Hf3SeS2 (Cmcm)

This crystal was built from TiSe (P63/mmc) by replacing Ti by Hf, then replacing 66.7% of the Se by S in an ordered pattern.

Method
Our DFT code relaxed the cell in r2SCAN, with our DFT code's soft PAW datasets, plane waves to 500 eV, Gaussian smearing of 0.1 eV. A copy was also relaxed with the hybrid HSE06 (our DFT code), PBEsol (our DFT code) and the machine-learned potential PET-MAD-S 1.6.

Computing times, on virtual CPUs of a shared AMD EPYC server
Method | k-points | One run
r2SCAN (our DFT code) | 6×6×4 | 96 s on 1 CPU
r2SCAN (VASP) | 6×6×4 | not given
PBEsol (our DFT code) | 6×6×4 | 64 s on 1 CPU
LAK (VASP) | 6×6×4 | not given
HSE06 (our DFT code) | 6×6×4 | 55 s on 8 CPUs
PET-MAD-S 1.6 | n/a | under 1 s on 1 CPU
One run is the wall time to compute the 12-atom cell from scratch, at fixed geometry with those k-points, plus any analysis of its bands, orbitals and charges, which differs between methods.

The formation energy's elemental references include the S8 molecule. HSE06 tends to make a metal's bands too wide and its moments too large, so a GGA is often nearer to measurement. The density of states is a broadened average over interpolated bands, and can be 20% or more from the value at the Fermi level itself. The k-mesh alone can make changes of about 3% in the density of states, so its trend here is hardly resolved.

Structure
{"space_group": "Cmcm (No. 63)", "abc_angstrom": [10.125, 5.849, 7.181], "angles": [90, 90, 90], "sites": [["Hf", "4a", 0, 0, 0], ["Hf", "8e", 0.3249, 0, 0], ["S", "8g", 0.3346, 0.332, 0.25], ["Se", "4c", 0, 0.3372, 0.25]]}

Properties
Property | r2SCAN | HSE06 | PBEsol | PET-MAD-S 1.6
Formation energy (eV/atom) | −1.427 | −1.402 | −1.422 | −1.434
Volume per atom (Å³) | 17.72 | 17.60 | 17.22 | 17.67
Bulk modulus (GPa) | n/a | n/a | 153 | 149
Density of states within 0.4 eV of E_F (states/eV per atom) | 0.30 | 0.24 | 0.31 | n/a
Shear modulus (GPa) | n/a | n/a | 96 | 97
Debye temperature from elasticity (K) | n/a | n/a | 379 | 382

It has no band gap in r2SCAN, and the states at the Fermi level are mainly Hf d. It has none in HSE06 either.

Stability
At 0 K, r2SCAN finds no imaginary vibration at the zone centre. Its r2SCAN energy of mixing from HfSe and HfS in the P63/mmc structure is +17 meV/atom.